Relaxed structures: IrRu8

In IrRu8, a fraction x of the Ru atoms was replaced by Fe. Every composition used one cell of 9 atoms with 8 of these sites, and the atoms and the lattice relaxed.

IrRu8 (I4/mmm), relaxed in PBEsol:
{"group": "I4/mmm", "cell": {"a": 8.009, "c": 3.773}, "sites": [["Ir", "2a", 0, 0, 0], ["Ru", "8h", 0.1676, 0.1676, 0.5], ["Ru", "8i", 0, 0.3342, 0]]}

IrFe3Ru5 (Imm2), spin-polarized, relaxed in r2SCAN (doubtful):
{"group": "Imm2", "cell": {"a": 3.664, "b": 8.126, "c": 7.953}, "sites": [["Fe", "2a", 0, 0, 0.6687], ["Fe", "4d", 0, 0.334, 0.6658], ["Ir", "2a", 0, 0, 0.0003], ["Ru", "2a", 0, 0, 0.3374], ["Ru", "4d", 0, 0.3304, 0.3322], ["Ru", "4d", 0, 0.3344, 0.9988]]}

IrFe4Ru4 (I4/mmm), spin-polarized, relaxed in r2SCAN (doubtful):
{"group": "I4/mmm", "cell": {"a": 8.019, "c": 3.68}, "sites": [["Fe", "8h", 0.1668, 0.1668, 0.5], ["Ir", "2a", 0, 0, 0], ["Ru", "8i", 0, 0.3363, 0]]}

IrFe8 (I4/mmm), spin-polarized, relaxed in PBEsol (doubtful):
{"group": "I4/mmm", "cell": {"a": 7.386, "c": 3.519}, "sites": [["Fe", "8h", 0.1715, 0.1715, 0.5], ["Fe", "8i", 0, 0.3386, 0], ["Ir", "2a", 0, 0, 0]]}

IrFe8 (I4/mmm), spin-polarized, relaxed in r2SCAN (doubtful):
{"group": "I4/mmm", "cell": {"a": 7.445, "c": 4.045}, "sites": [["Fe", "8h", 0.1686, 0.1686, 0.5], ["Fe", "8i", 0, 0.3378, 0], ["Ir", "2a", 0, 0, 0]]}
